IrAl6Si2 (P-62m)

The starting structure is a calculated one from the Alexandria database (agm002368593).

r2SCAN: meta-GGA DFT (our DFT code), gave the structure
PBEsol: plane-wave DFT (our DFT code), relaxed for itself
MACE-MPA-0: machine-learned potential, relaxed for itself

Computing times, on virtual CPUs of a shared AMD EPYC server
Method | k-points | One run
r2SCAN (our DFT code) | 6×6×9 | 28 s on 1 CPU
PBEsol (our DFT code) | 6×6×9 | 20 s on 1 CPU
rSCAN (GPAW) | 6×6×9 | not given
MS-B86bl (VASP) | 6×6×9 | not given
HSE06 (our DFT code) | 6×6×9 | 44 s on 4 CPUs
HISS (our DFT code) | 6×6×9 | 48 s on 4 CPUs
MACE-MPA-0 | n/a | under 1 s on 1 CPU
One run is the wall time to compute the 9-atom cell from scratch, at fixed geometry with those k-points, plus any analysis of its bands, orbitals and charges, which differs between methods.

The resistivity is only the part that phonons cause in a perfect, ordered crystal, by the Boltzmann equation with harmonic phonons and no thermal expansion. In tests, half of 74 compounds measured 1.1 to 2 times r2SCAN's value, or 1.2 to 2.1 times PBEsol's, in part from their defects. A quarter measured more, carbides often several times as much, and a few about a third less than was computed. Spin-orbit coupling is left out, and can matter with Ir: in tests with Ta, W, Re, Ir and Pt, leaving it out put the resistivity 4 to 36% low. The mean over directions is the inverse of the mean conductivity, and is near a polycrystal's value.

Property | r2SCAN | PBEsol | MACE-MPA-0
Formation energy (eV/atom) | −0.267 | −0.294 | −0.248
Volume per atom (Å³) | 15.92 | 15.87 | 16.11
Resistivity from phonons at 300 K (mean over directions), in μΩ cm | 13.7 | 13.0 | n/a
Bulk modulus (GPa) | n/a | 111 | 103

It has no band gap in r2SCAN. It has none in HSE06 or HISS either.

At 0 K, r2SCAN finds no imaginary vibration in a supercell of 144 atoms, though MACE-MPA-0 finds a vibration that is very soft or unstable.

Hexagonal, P-62m (No. 189), with a = 6.665 Å, c = 3.724 Å
Al 3f (0, 0.3844, 0), 3g (0, 0.7420, 1/2)
Si 2d (1/3, 2/3, 1/2)
Ir 1a (0, 0, 0)